Relaxed structures: La2Ti2O7

Biaxial strain was applied to La2Ti2O7 in the (001) plane. Positive strain is tensile. Indices refer to the conventional cell of the ordered crystal (Fd-3m). The atoms and the rest of the lattice relaxed, so that the only stress is the imposed one.

La2Ti2O7 (Fd-3m), -1% biaxial strain in the (001) plane, relaxed in PBEsol:
{"group": "I4_1/amd", "origin": 2, "cell": {"a": 7.256, "c": 10.458}, "sites": [["La", "8c", 0, 0, 0], ["O", "4a", 0, 0.25, 0.875], ["O", "8e", 0, 0.25, 0.1774], ["O", "16g", 0.1984, 0.0516, 0.375], ["Ti", "8d", 0, 0, 0.5]]}

La2Ti2O7 (Fd-3m), -1% biaxial strain in the (001) plane, relaxed in r2SCAN:
{"group": "I4_1/amd", "origin": 2, "cell": {"a": 7.3, "c": 10.519}, "sites": [["La", "8c", 0, 0, 0], ["O", "4a", 0, 0.25, 0.875], ["O", "8e", 0, 0.25, 0.1784], ["O", "16g", 0.1975, 0.0525, 0.375], ["Ti", "8d", 0, 0, 0.5]]}

La2Ti2O7 (Fd-3m), +1% biaxial strain in the (001) plane, relaxed in PBEsol:
{"group": "I4_1/amd", "origin": 2, "cell": {"a": 7.403, "c": 10.275}, "sites": [["La", "8c", 0, 0, 0], ["O", "4a", 0, 0.25, 0.875], ["O", "8e", 0, 0.25, 0.1766], ["O", "16g", 0.1974, 0.0526, 0.375], ["Ti", "8d", 0, 0, 0.5]]}

La2Ti2O7 (Fd-3m), +2% biaxial strain in the (001) plane, relaxed in PBEsol:
{"group": "I4_1/amd", "origin": 2, "cell": {"a": 7.476, "c": 10.186}, "sites": [["La", "8c", 0, 0, 0], ["O", "4a", 0, 0.25, 0.875], ["O", "8e", 0, 0.25, 0.1761], ["O", "16g", 0.1968, 0.0532, 0.375], ["Ti", "8d", 0, 0, 0.5]]}

La2Ti2O7 (Fd-3m), +2% biaxial strain in the (001) plane, other dimensions held, relaxed in PBEsol:
{"group": "I4_1/amd", "origin": 2, "cell": {"a": 7.476, "c": 10.365}, "sites": [["La", "8c", 0, 0, 0], ["O", "4a", 0, 0.25, 0.875], ["O", "8e", 0, 0.25, 0.1769], ["O", "16g", 0.1967, 0.0533, 0.375], ["Ti", "8d", 0, 0, 0.5]]}

La2Ti2O7 (Fd-3m), +2% biaxial strain in the (001) plane, other dimensions held, relaxed in r2SCAN:
{"group": "I4_1/amd", "origin": 2, "cell": {"a": 7.521, "c": 10.428}, "sites": [["La", "8c", 0, 0, 0], ["O", "4a", 0, 0.25, 0.875], ["O", "8e", 0, 0.25, 0.1776], ["O", "16g", 0.1959, 0.0541, 0.375], ["Ti", "8d", 0, 0, 0.5]]}
